Relaxed structures: VMo3

Hydrostatic pressure was applied to VMo3. The atoms and the lattice relaxed at each pressure.

VMo3 (Fm-3m), relaxed in PBEsol (GPAW):
{"group": "Fm-3m", "cell": {"a": 6.174}, "sites": [["Mo", "4b", 0, 0, 0.5], ["Mo", "8c", 0.25, 0.25, 0.25], ["V", "4a", 0, 0, 0]]}

VMo3 (Fm-3m), relaxed in SG4 (VASP):
{"group": "Fm-3m", "cell": {"a": 6.179}, "sites": [["Mo", "4b", 0, 0, 0.5], ["Mo", "8c", 0.25, 0.25, 0.25], ["V", "4a", 0, 0, 0]]}

VMo3 (Fm-3m), relaxed in optB86b-vdW (VASP):
{"group": "Fm-3m", "cell": {"a": 6.206}, "sites": [["Mo", "4b", 0, 0, 0.5], ["Mo", "8c", 0.25, 0.25, 0.25], ["V", "4a", 0, 0, 0]]}

VMo3 (Fm-3m), relaxed in TPSS (VASP):
{"group": "Fm-3m", "cell": {"a": 6.215}, "sites": [["Mo", "4b", 0, 0, 0.5], ["Mo", "8c", 0.25, 0.25, 0.25], ["V", "4a", 0, 0, 0]]}

VMo3 (Fm-3m), at 2.5 GPa, relaxed in r2SCAN (VASP):
{"group": "Fm-3m", "cell": {"a": 6.202}, "sites": [["Mo", "4b", 0, 0, 0.5], ["Mo", "8c", 0.25, 0.25, 0.25], ["V", "4a", 0, 0, 0]]}

VMo3 (Fm-3m), at 2.5 GPa, relaxed in PBEsol (GPAW):
{"group": "Fm-3m", "cell": {"a": 6.155}, "sites": [["Mo", "4b", 0, 0, 0.5], ["Mo", "8c", 0.25, 0.25, 0.25], ["V", "4a", 0, 0, 0]]}

VMo3 (Fm-3m), at 2.5 GPa, relaxed in SG4 (VASP):
{"group": "Fm-3m", "cell": {"a": 6.16}, "sites": [["Mo", "4b", 0, 0, 0.5], ["Mo", "8c", 0.25, 0.25, 0.25], ["V", "4a", 0, 0, 0]]}

VMo3 (Fm-3m), at 2.5 GPa, relaxed in LDA (CP2K):
{"group": "Fm-3m", "cell": {"a": 6.115}, "sites": [["Mo", "4b", 0, 0, 0.5], ["Mo", "8c", 0.25, 0.25, 0.25], ["V", "4a", 0, 0, 0]]}

VMo3 (Fm-3m), at 5 GPa, relaxed in r2SCAN (VASP):
{"group": "Fm-3m", "cell": {"a": 6.183}, "sites": [["Mo", "4b", 0, 0, 0.5], ["Mo", "8c", 0.25, 0.25, 0.25], ["V", "4a", 0, 0, 0]]}

VMo3 (Fm-3m), at 5 GPa, relaxed in PBEsol (GPAW):
{"group": "Fm-3m", "cell": {"a": 6.136}, "sites": [["Mo", "4b", 0, 0, 0.5], ["Mo", "8c", 0.25, 0.25, 0.25], ["V", "4a", 0, 0, 0]]}

VMo3 (Fm-3m), at 5 GPa, relaxed in SG4 (VASP):
{"group": "Fm-3m", "cell": {"a": 6.142}, "sites": [["Mo", "4b", 0, 0, 0.5], ["Mo", "8c", 0.25, 0.25, 0.25], ["V", "4a", 0, 0, 0]]}

VMo3 (Fm-3m), at 7.5 GPa, relaxed in r2SCAN (VASP):
{"group": "Fm-3m", "cell": {"a": 6.165}, "sites": [["Mo", "4b", 0, 0, 0.5], ["Mo", "8c", 0.25, 0.25, 0.25], ["V", "4a", 0, 0, 0]]}

VMo3 (Fm-3m), at 7.5 GPa, relaxed in PBEsol (GPAW):
{"group": "Fm-3m", "cell": {"a": 6.118}, "sites": [["Mo", "4b", 0, 0, 0.5], ["Mo", "8c", 0.25, 0.25, 0.25], ["V", "4a", 0, 0, 0]]}

VMo3 (Fm-3m), at 7.5 GPa, relaxed in SG4 (VASP):
{"group": "Fm-3m", "cell": {"a": 6.124}, "sites": [["Mo", "4b", 0, 0, 0.5], ["Mo", "8c", 0.25, 0.25, 0.25], ["V", "4a", 0, 0, 0]]}

VMo3 (Fm-3m), at 7.5 GPa, relaxed in optB86b-vdW (VASP):
{"group": "Fm-3m", "cell": {"a": 6.148}, "sites": [["Mo", "4b", 0, 0, 0.5], ["Mo", "8c", 0.25, 0.25, 0.25], ["V", "4a", 0, 0, 0]]}

VMo3 (Fm-3m), at 7.5 GPa, relaxed in TPSS (VASP):
{"group": "Fm-3m", "cell": {"a": 6.159}, "sites": [["Mo", "4b", 0, 0, 0.5], ["Mo", "8c", 0.25, 0.25, 0.25], ["V", "4a", 0, 0, 0]]}

VMo3 (Fm-3m), at 7.5 GPa, relaxed in LDA (CP2K):
{"group": "Fm-3m", "cell": {"a": 6.081}, "sites": [["Mo", "4b", 0, 0, 0.5], ["Mo", "8c", 0.25, 0.25, 0.25], ["V", "4a", 0, 0, 0]]}
